Relaxed structures: Mg3HfPd4

Films of Mg3HfPd4 with (110) faces were cut to different thicknesses. Each has the bulk's composition, and bare surfaces. The in-plane lattice was held at the bulk's, and all atoms relaxed.

Mg3HfPd4 (P4/mmm), relaxed in PBEsol (VASP):
{"group": "P4/mmm", "cell": {"a": 3.251, "c": 12.333}, "sites": [["Hf", "1b", 0, 0, 0.5], ["Mg", "1a", 0, 0, 0], ["Mg", "2g", 0, 0, 0.2429], ["Pd", "2h", 0.5, 0.5, 0.1229], ["Pd", "2h", 0.5, 0.5, 0.375]]}

The (110) surface of Mg3HfPd4 (P4/mmm), 4.6 Å film, relaxed in r2SCAN (VASP):
16
Lattice="12.4016 0 0 0 4.6142 0 0 0 15.2989" pbc="T T F"
Mg 0 2.307 6.409
Mg 3.032 2.307 6.395
Mg 9.369 2.307 6.395
Hf 6.201 2.307 6.476
Pd 1.532 0 6.722
Pd 4.67 0 6.692
Pd 7.731 0 6.692
Pd 10.869 0 6.722
Pd 1.532 2.307 8.577
Pd 4.67 2.307 8.607
Pd 7.731 2.307 8.607
Pd 10.869 2.307 8.577
Hf 6.201 0 8.823
Mg 0 0 8.89
Mg 3.032 0 8.904
Mg 9.369 0 8.904

The (110) surface of Mg3HfPd4 (P4/mmm), 4.6 Å film, relaxed in PBEsol (VASP):
16
Lattice="12.3324 0 0 0 4.5976 0 0 0 15.2989" pbc="T T F"
Mg 0 2.299 6.389
Mg 3.023 2.299 6.368
Mg 9.309 2.299 6.368
Hf 6.166 2.299 6.476
Pd 1.531 0 6.741
Pd 4.647 0 6.702
Pd 7.685 0 6.702
Pd 10.801 0 6.741
Pd 1.531 2.299 8.558
Pd 4.647 2.299 8.597
Pd 7.685 2.299 8.597
Pd 10.801 2.299 8.558
Hf 6.166 0 8.823
Mg 0 0 8.91
Mg 3.023 0 8.931
Mg 9.309 0 8.931

The (110) surface of Mg3HfPd4 (P4/mmm), 6.9 Å film, relaxed in r2SCAN (VASP):
24
Lattice="12.4016 0 0 0 4.6142 0 0 0 17.5978" pbc="T T F"
Mg 0 2.307 6.521
Mg 3.026 2.307 6.451
Hf 6.201 2.307 6.464
Mg 9.376 2.307 6.451
Pd 4.662 0 6.645
Pd 7.739 0 6.645
Pd 1.529 0 6.667
Pd 10.872 0 6.667
Mg 0 0 8.799
Mg 3.03 0 8.799
Hf 6.201 0 8.799
Mg 9.372 0 8.799
Pd 1.555 2.307 8.799
Pd 4.684 2.307 8.799
Pd 7.718 2.307 8.799
Pd 10.846 2.307 8.799
Pd 1.529 0 10.931
Pd 10.872 0 10.931
Pd 4.662 0 10.953
Pd 7.739 0 10.953
Mg 0 2.307 11.077
Mg 3.026 2.307 11.147
Hf 6.201 2.307 11.134
Mg 9.376 2.307 11.147

The (110) surface of Mg3HfPd4 (P4/mmm), 6.9 Å film, relaxed in PBEsol (VASP):
24
Lattice="12.3324 0 0 0 4.5976 0 0 0 17.5978" pbc="T T F"
Mg 3.011 2.299 6.436
Mg 9.322 2.299 6.436
Mg 0 2.299 6.513
Hf 6.166 2.299 6.48
Pd 1.523 0 6.67
Pd 4.64 0 6.653
Pd 7.693 0 6.653
Pd 10.81 0 6.67
Mg 0 0 8.799
Mg 3.018 0 8.799
Hf 6.166 0 8.799
Mg 9.315 0 8.799
Pd 1.551 2.299 8.799
Pd 4.662 2.299 8.799
Pd 7.67 2.299 8.799
Pd 10.781 2.299 8.799
Pd 1.523 0 10.928
Pd 4.64 0 10.945
Pd 7.693 0 10.945
Pd 10.81 0 10.928
Mg 0 2.299 11.085
Hf 6.166 2.299 11.118
Mg 3.011 2.299 11.162
Mg 9.322 2.299 11.162

The (110) surface of Mg3HfPd4 (P4/mmm), 9.2 Å film, relaxed in r2SCAN (VASP):
32
Lattice="12.4016 0 0 0 4.6142 0 0 0 19.8967" pbc="T T F"
Mg 3.009 2.307 6.42
Hf 6.201 2.307 6.443
Mg 9.393 2.307 6.42
Mg 0 2.307 6.5
Pd 1.536 0 6.708
Pd 4.639 0 6.658
Pd 7.763 0 6.658
Pd 10.866 0 6.708
Pd 4.668 2.307 8.731
Pd 7.734 2.307 8.731
Hf 6.201 0 8.788
Pd 1.54 2.307 8.77
Pd 10.862 2.307 8.77
Mg 0 0 8.874
Mg 3.018 0 8.861
Mg 9.384 0 8.861
Mg 0 2.307 11.022
Mg 3.018 2.307 11.036
Mg 9.384 2.307 11.036
Pd 1.54 0 11.127
Pd 10.862 0 11.127
Hf 6.201 2.307 11.108
Pd 4.668 0 11.166
Pd 7.734 0 11.166
Pd 1.536 2.307 13.188
Pd 4.639 2.307 13.238
Pd 7.763 2.307 13.238
Pd 10.866 2.307 13.188
Mg 0 0 13.397
Mg 3.009 0 13.477
Hf 6.201 0 13.453
Mg 9.393 0 13.477

The (110) surface of Mg3HfPd4 (P4/mmm), 9.2 Å film, relaxed in PBEsol (VASP):
32
Lattice="12.3324 0 0 0 4.5976 0 0 0 19.8967" pbc="T T F"
Mg 2.999 2.299 6.405
Mg 9.334 2.299 6.405
Mg 0 2.299 6.487
Hf 6.166 2.299 6.458
Pd 1.529 0 6.725
Pd 4.62 0 6.672
Pd 7.713 0 6.672
Pd 10.803 0 6.725
Pd 4.649 2.299 8.716
Pd 7.683 2.299 8.716
Hf 6.166 0 8.8
Pd 1.539 2.299 8.753
Pd 10.794 2.299 8.753
Mg 0 0 8.891
Mg 3.01 0 8.875
Mg 9.323 0 8.875
Mg 0 2.299 11.006
Mg 3.01 2.299 11.022
Mg 9.323 2.299 11.022
Pd 1.539 0 11.143
Pd 10.794 0 11.143
Hf 6.166 2.299 11.097
Pd 4.649 0 11.18
Pd 7.683 0 11.18
Pd 1.529 2.299 13.172
Pd 4.62 2.299 13.225
Pd 7.713 2.299 13.225
Pd 10.803 2.299 13.172
Mg 0 0 13.41
Hf 6.166 0 13.439
Mg 2.999 0 13.491
Mg 9.334 0 13.491

The (110) surface of Mg3HfPd4 (P4/mmm), 11.5 Å film, relaxed in r2SCAN (VASP):
40
Lattice="12.4016 0 0 0 4.6142 0 0 0 22.1955" pbc="T T F"
Mg 3.009 2.307 6.439
Hf 6.201 2.307 6.437
Mg 9.393 2.307 6.439
Mg 0 2.307 6.524
Pd 4.641 0 6.638
Pd 7.761 0 6.638
Pd 1.524 0 6.7
Pd 10.878 0 6.7
Pd 4.667 2.307 8.742
Pd 7.735 2.307 8.742
Mg 3.021 0 8.836
Hf 6.201 0 8.761
Mg 9.38 0 8.836
Pd 1.541 2.307 8.811
Pd 10.861 2.307 8.811
Mg 0 0 8.858
Pd 1.53 0 11.098
Pd 4.662 0 11.098
Pd 7.74 0 11.098
Pd 10.871 0 11.098
Mg 0 2.307 11.098
Mg 3.02 2.307 11.098
Hf 6.201 2.307 11.098
Mg 9.382 2.307 11.098
Mg 0 0 13.337
Mg 3.021 0 13.359
Hf 6.201 0 13.435
Mg 9.38 0 13.359
Pd 1.541 2.307 13.385
Pd 10.861 2.307 13.385
Pd 4.667 2.307 13.453
Pd 7.735 2.307 13.453
Pd 1.524 0 15.496
Pd 10.878 0 15.496
Pd 4.641 0 15.557
Pd 7.761 0 15.557
Mg 0 2.307 15.672
Mg 3.009 2.307 15.757
Hf 6.201 2.307 15.758
Mg 9.393 2.307 15.757

The (110) surface of Mg3HfPd4 (P4/mmm), 11.5 Å film, relaxed in PBEsol (VASP):
40
Lattice="12.3324 0 0 0 4.5976 0 0 0 22.1955" pbc="T T F"
Mg 2.998 2.299 6.43
Mg 9.335 2.299 6.43
Mg 0 2.299 6.52
Hf 6.166 2.299 6.45
Pd 1.519 0 6.716
Pd 4.619 0 6.655
Pd 7.713 0 6.655
Pd 10.814 0 6.716
Pd 4.65 2.299 8.738
Pd 7.683 2.299 8.738
Mg 3.013 0 8.849
Hf 6.166 0 8.77
Mg 9.319 0 8.849
Pd 1.539 2.299 8.805
Pd 10.794 2.299 8.805
Mg 0 0 8.87
Pd 1.527 0 11.098
Pd 4.647 0 11.098
Pd 7.685 0 11.098
Pd 10.806 0 11.098
Mg 0 2.299 11.098
Mg 3.01 2.299 11.098
Hf 6.166 2.299 11.098
Mg 9.323 2.299 11.098
Mg 0 0 13.326
Mg 3.013 0 13.347
Mg 9.319 0 13.347
Hf 6.166 0 13.426
Pd 1.539 2.299 13.39
Pd 10.794 2.299 13.39
Pd 4.65 2.299 13.458
Pd 7.683 2.299 13.458
Pd 1.519 0 15.48
Pd 4.619 0 15.541
Pd 7.713 0 15.541
Pd 10.814 0 15.48
Mg 0 2.299 15.676
Hf 6.166 2.299 15.745
Mg 2.998 2.299 15.766
Mg 9.335 2.299 15.766
